Crystal record: Sn2PBr (Amm2)

The starting structure is that of SnSe (Cmcm), with Se replaced by equal parts of P and Br in one ordered arrangement.

How was it computed?
rev-vdW-DF2: plane-wave DFT (VASP), gave the structure
r2SCAN+rVV10: meta-GGA DFT (VASP), at the rev-vdW-DF2 geometry

Computing times, on virtual CPUs of a shared server
Method | k-points | One run
rev-vdW-DF2 (VASP) | 9×10×10 | 2.6 min on 2 CPUs
r2SCAN+rVV10 (VASP) | 9×10×10 | 3.9 min on 2 CPUs
One run is the wall time to compute the 4-atom cell from scratch, at fixed geometry with those k-points, plus any analysis of its bands, orbitals and charges, which differs between methods.

A machine-learned potential finds that this structure, once disturbed, distorts and gains at least 29 meV per atom. The formation energy's elemental references include the Br2 molecule and orthorhombic P.

Where are the atoms?
Orthorhombic, Amm2 (No. 38), with a = 4.206 Å, b = 4.288 Å, c = 11.921 Å
P 2b (1/2, 0, 0.3512)
Br 2a (0, 0, 0.6249)
Sn 2a (0, 0, 0.8838), 2b (1/2, 0, 0.1401)

What does the calculation predict?
Property | rev-vdW-DF2 | r2SCAN+rVV10
Band gap (eV) | 0.00 | 0.13
Formation energy (eV/atom) | −0.214 | n/a
Volume per atom (Å³) | 26.88 | n/a

It has no band gap in rev-vdW-DF2.